Relaxed structures: Ta4Co7Cu

In Ta4Co7Cu, every Cu atom was replaced by Ni or Ag. Each began in the structure of Ta4Co7Cu, and the atoms and the lattice relaxed within its symmetry.

Ta4Co7Cu (C2/m), relaxed in revPBE (SIESTA):
{"group": "C2/m", "cell": {"a": 8.271, "b": 4.819, "c": 8.338, "beta": 109.75}, "sites": [["Co", "2c", 0, 0, 0.5], ["Co", "4e", 0.25, 0.25, 0], ["Co", "4f", 0.25, 0.25, 0.5], ["Co", "4i", 0.2469, 0, 0.749], ["Cu", "2b", 0, 0.5, 0], ["Ta", "4i", 0.0613, 0, 0.1917], ["Ta", "4i", 0.062, 0.5, 0.6839]]}

Ta4Co7Ni (C2/m), spin-polarized, relaxed in revPBE (SIESTA) (doubtful):
{"group": "C2/m", "cell": {"a": 8.274, "b": 4.799, "c": 8.309, "beta": 109.58}, "sites": [["Co", "2c", 0, 0, 0.5], ["Co", "4e", 0.25, 0.25, 0], ["Co", "4f", 0.25, 0.25, 0.5], ["Co", "4i", 0.2487, 0, 0.7495], ["Ni", "2b", 0, 0.5, 0], ["Ta", "4i", 0.0611, 0.5, 0.6865], ["Ta", "4i", 0.063, 0, 0.1881]]}

Ta4Co7Ag (C2/m), unstable to distortion according to a learned potential, relaxed in revPBE (SIESTA):
{"group": "C2/m", "cell": {"a": 8.493, "b": 4.864, "c": 8.368, "beta": 109.61}, "sites": [["Ag", "2b", 0, 0.5, 0], ["Co", "2c", 0, 0, 0.5], ["Co", "4e", 0.25, 0.25, 0], ["Co", "4f", 0.25, 0.25, 0.5], ["Co", "4i", 0.2348, 0, 0.7459], ["Ta", "4i", 0.0593, 0, 0.2025], ["Ta", "4i", 0.073, 0.5, 0.6819]]}
